Relaxed structures: ZnIn2Se4

The crystal structure of ZnIn2Se4 was changed from Aem2 to I-4, Fd-3m or I-42m. The composition was held, and the atoms and the lattice relaxed within each structure's symmetry.

ZnIn2Se4 (Aem2), relaxed in r2SCAN (VASP):
{"group": "Aem2", "cell": {"a": 8.131, "b": 8.138, "c": 11.618}, "sites": [["In", "4b", 0.5, 0, 0.0032], ["In", "4c", 0.2333, 0.25, 0.2501], ["Se", "4c", 0.0226, 0.25, 0.8789], ["Se", "4c", 0.4808, 0.25, 0.861], ["Se", "8d", 0.2389, 0.0212, 0.6303], ["Zn", "4a", 0, 0, 0.4962]]}

ZnIn2Se4 (Aem2), relaxed in PBE (SIESTA):
{"group": "Aem2", "cell": {"a": 8.24, "b": 8.249, "c": 11.764}, "sites": [["In", "4b", 0.5, 0, 0.003], ["In", "4c", 0.2324, 0.25, 0.2502], ["Se", "4c", 0.0292, 0.25, 0.8761], ["Se", "4c", 0.4775, 0.25, 0.859], ["Se", "8d", 0.2393, 0.0261, 0.6327], ["Zn", "4a", 0, 0, 0.4962]]}

ZnIn2Se4 (I-4), relaxed in PBE (SIESTA):
{"group": "I-4", "cell": {"a": 5.818, "c": 11.818}, "sites": [["In", "2b", 0, 0, 0.5], ["In", "2d", 0, 0.5, 0.75], ["Se", "8g", 0.2145, 0.266, 0.1324], ["Zn", "2a", 0, 0, 0]]}

ZnIn2Se4 (Fd-3m), relaxed in PBE (SIESTA):
{"group": "Fd-3m", "origin": 2, "cell": {"a": 11.388}, "sites": [["In", "16c", 0, 0, 0], ["Se", "32e", 0.005, 0.005, 0.245], ["Zn", "8b", 0.125, 0.125, 0.625]]}

ZnIn2Se4 (I-42m), relaxed in PBE (SIESTA):
{"group": "I-42m", "cell": {"a": 5.889, "c": 11.577}, "sites": [["In", "4d", 0, 0.5, 0.25], ["Se", "8i", 0.2356, 0.2356, 0.1076], ["Zn", "2b", 0, 0, 0.5]]}
